Crystal record: Si2Sb2Te3Se3 (P1)

Si2Sb2Te3Se3 was derived from SiSbTe3 (R-3) by replacing 50% of the Te by Se in an ordered pattern.

We optimised the atoms and lattice with plane-wave r2SCAN+D3(BJ) in our DFT code. We then ran the hybrid HSE06+D3(BJ) (VASP) on the result. For comparison we relaxed it with rVV10 (our DFT code).

Computing times, on virtual CPUs of a shared AMD EPYC server
Method | k-points | One run
r2SCAN+D3(BJ) (our DFT code) | 4×4×4 | 1.9 min on 1 CPU
r2SCAN+D3(BJ) (VASP) | 4×4×4 | not given
rVV10 (our DFT code) | 4×4×4 | 1.8 min on 1 CPU
r2SCAN (VASP) | 4×4×4 | not given
DD-r2SCANH (VASP) | 2×2×2 | not given
HSE06+D3(BJ) (VASP) | 2×2×2 | not given
One run is the wall time to compute the 10-atom cell from scratch, at fixed geometry with those k-points, plus any analysis of its bands, orbitals and charges, which differs between methods. One run of DD-r2SCANH (VASP) leaves out the run for its permittivity.

Spin-orbit coupling is left out of the properties listed below, though the crystal holds Sb and Te.

The crystal is triclinic (P1). Its primitive cell in JSON:
{"lattice_angstrom": [[3.4154, 1.9948, 7.0138], [-3.5095, 2.0103, 7.0587], [-0.0336, -4.041, 7.047]], "species": ["Si", "Si", "Sb", "Sb", "Te", "Te", "Te", "Se", "Se", "Se"], "fractional": [[0.5582, 0.5662, 0.5388], [0.4316, 0.4454, 0.4611], [0.8396, 0.8299, 0.8349], [0.1686, 0.1681, 0.1689], [0.735, 0.0667, 0.4177], [0.399, 0.7475, 0.0753], [0.6041, 0.2626, 0.9181], [0.2686, 0.9118, 0.573], [0.0871, 0.4132, 0.7462], [0.9081, 0.5887, 0.2659]]}

Band gap (eV): r2SCAN+D3(BJ) gives 0.83, HSE06+D3(BJ) gives 1.07, rVV10 gives 0.37
Formation energy (eV/atom): r2SCAN+D3(BJ) gives −0.251, rVV10 gives −0.202
Volume per atom (Å³): r2SCAN+D3(BJ) gives 29.46, rVV10 gives 30.34
Bulk modulus (GPa): rVV10 gives 28

In r2SCAN+D3(BJ) the gap is nearly direct; the valence edge is mainly Se p and Te p.

At 0 K, r2SCAN+D3(BJ) finds no imaginary vibration at the zone centre. Its r2SCAN+D3(BJ) energy of mixing from SiSbTe3 and SiSbSe3 in the R-3 structure is +5 meV/atom.